Relaxed structures from a DFT study of 3C-SiC (F-43m) with Ga on 1.56% of the Si sites (7.6×10²⁰ cm⁻³); periodic array of neutral dopants, at the undoped r2SCAN lattice

They can include metastable forms, forms that only their symmetry keeps from distorting, and reference structures, such as a clean host or a free molecule. Many lattices were held, and may come from another functional.

A doped cell (64 C, 1 Ga and 63 Si atoms), relaxed in r2SCAN on the undoped crystal's lattice:
128
Lattice="0 8.7134 8.7134 8.7134 0 8.7134 8.7134 8.7134 0" pbc="T T T"
Ga 0 0 0
Si 2.182 2.182 0.009
Si 4.357 4.357 -0.001
Si 6.532 6.532 0.009
C 3.277 3.277 1.089
C 5.436 5.436 1.089
C 1.153 1.153 1.153
C 7.56 7.56 1.153
Si 2.182 0.009 2.182
Si 0.009 2.182 2.182
Si 4.356 2.179 2.179
Si 2.179 4.356 2.179
Si 6.535 4.357 2.179
Si 4.357 6.535 2.179
Si 8.704 6.532 2.182
Si 6.532 8.704 2.182
C 3.277 1.089 3.277
C 1.089 3.277 3.277
C 5.446 3.268 3.268
C 3.268 5.446 3.268
C 7.624 5.436 3.277
C 5.436 7.624 3.277
C 9.803 7.624 3.267
C 7.624 9.803 3.267
Si 4.357 -0.001 4.357
Si 2.179 2.179 4.356
Si 6.535 2.179 4.357
Si -0.001 4.357 4.357
Si 4.357 4.357 4.357
Si 8.714 4.357 4.357
Si 2.179 6.535 4.357
Si 6.535 6.535 4.356
Si 10.891 6.536 4.356
Si 4.357 8.714 4.357
Si 8.713 8.713 4.353
Si 6.536 10.891 4.356
C 5.436 1.089 5.436
C 3.268 3.268 5.446
C 7.624 3.277 5.436
C 1.089 5.436 5.436
C 5.446 5.446 5.446
C 9.803 5.446 5.446
C 3.277 7.624 5.436
C 7.624 7.624 5.446
C 11.981 7.623 5.446
C 5.446 9.803 5.446
C 9.802 9.802 5.446
C 7.623 11.981 5.446
Si 6.532 0.009 6.532
Si 4.357 2.179 6.535
Si 8.704 2.182 6.532
Si 2.179 4.357 6.535
Si 6.535 4.356 6.535
Si 10.891 4.356 6.536
Si 0.009 6.532 6.532
Si 4.356 6.535 6.535
Si 8.713 6.535 6.535
Si 13.071 6.536 6.536
Si 2.182 8.704 6.532
Si 6.535 8.713 6.535
Si 10.892 8.713 6.535
Si 4.356 10.891 6.536
Si 8.713 10.892 6.535
Si 6.536 13.071 6.536
C 7.56 1.153 7.56
C 5.436 3.277 7.624
C 9.803 3.267 7.624
C 3.277 5.436 7.624
C 7.624 5.446 7.624
C 11.981 5.446 7.623
C 1.153 7.56 7.56
C 5.446 7.624 7.624
C 9.802 7.624 7.624
C 14.16 7.624 7.624
C 3.267 9.803 7.624
C 7.624 9.802 7.624
C 11.981 9.802 7.624
C 5.446 11.981 7.623
C 9.802 11.981 7.624
C 7.624 14.16 7.624
Si 6.532 2.182 8.704
Si 4.357 4.357 8.714
Si 8.713 4.353 8.713
Si 2.182 6.532 8.704
Si 6.535 6.535 8.713
Si 10.892 6.535 8.713
Si 4.353 8.713 8.713
Si 8.713 8.713 8.713
Si 13.073 8.713 8.713
Si 6.535 10.892 8.713
Si 10.892 10.892 8.713
Si 8.713 13.073 8.713
C 7.624 3.267 9.803
C 5.446 5.446 9.803
C 9.802 5.446 9.802
C 3.267 7.624 9.803
C 7.624 7.624 9.802
C 11.981 7.624 9.802
C 5.446 9.802 9.802
C 9.802 9.802 9.802
C 14.16 9.803 9.803
C 7.624 11.981 9.802
C 11.981 11.981 9.803
C 9.803 14.16 9.803
Si 6.536 4.356 10.891
Si 4.356 6.536 10.891
Si 8.713 6.535 10.892
Si 6.535 8.713 10.892
Si 10.892 8.713 10.892
Si 8.713 10.892 10.892
Si 13.071 10.891 10.891
Si 10.891 13.071 10.891
C 7.623 5.446 11.981
C 5.446 7.623 11.981
C 9.802 7.624 11.981
C 7.624 9.802 11.981
C 11.981 9.803 11.981
C 9.803 11.981 11.981
C 14.159 11.981 11.981
C 11.981 14.159 11.981
Si 6.536 6.536 13.071
Si 8.713 8.713 13.073
Si 10.891 10.891 13.071
Si 13.07 13.07 13.07
C 7.624 7.624 14.16
C 9.803 9.803 14.16
C 11.981 11.981 14.159
C 14.159 14.159 14.159
